Relaxed structures: WSiC2

In WSiC2, one C atom in 18 (next to 3 Si and 1 W) was replaced by B or N. All runs used one cell of 36 atoms, in which the atoms and the lattice relaxed.

B substituting for C (next to 3 Si and 1 W) in WSiC2 (P3m1), 1 in 18, relaxed in PBEsol (VASP):
{"group": "R3m", "cell": {"a": 9.333, "c": 16.694}, "sites": [["B", "3a", 0, 0, 0.0739], ["C", "3a", 0, 0, 0.4062], ["C", "3a", 0, 0, 0.744], ["C", "9b", 0.1064, 0.5532, 0.8946], ["C", "9b", 0.1076, 0.5538, 0.5592], ["C", "9b", 0.1091, 0.2181, 0.5586], ["C", "18c", 0.0005, 0.3361, 0.0752], ["Si", "9b", 0.1045, 0.5522, 0.777], ["Si", "9b", 0.11, 0.555, 0.4431], ["Si", "9b", 0.1106, 0.2212, 0.443], ["W", "3a", 0, 0, 0.2814], ["W", "3a", 0, 0, 0.6179], ["W", "3a", 0, 0, 0.9481], ["W", "18c", 0.0032, 0.3341, 0.6169]]}

N substituting for C (next to 3 Si and 1 W) in WSiC2 (P3m1), 1 in 18, relaxed in PBEsol (VASP):
{"group": "R3m", "cell": {"a": 9.204, "c": 16.883}, "sites": [["C", "3a", 0, 0, 0.4106], ["C", "3a", 0, 0, 0.7392], ["C", "9b", 0.1072, 0.5536, 0.2262], ["C", "9b", 0.1084, 0.2167, 0.8905], ["C", "9b", 0.1097, 0.2195, 0.2235], ["C", "18c", 0.0022, 0.3348, 0.7417], ["N", "3a", 0, 0, 0.0796], ["Si", "9b", 0.1101, 0.5551, 0.1105], ["Si", "9b", 0.1104, 0.2207, 0.7764], ["Si", "9b", 0.111, 0.222, 0.1111], ["W", "3a", 0, 0, 0.2857], ["W", "3a", 0, 0, 0.6157], ["W", "3a", 0, 0, 0.9516], ["W", "18c", 0.0041, 0.3356, 0.9504]]}
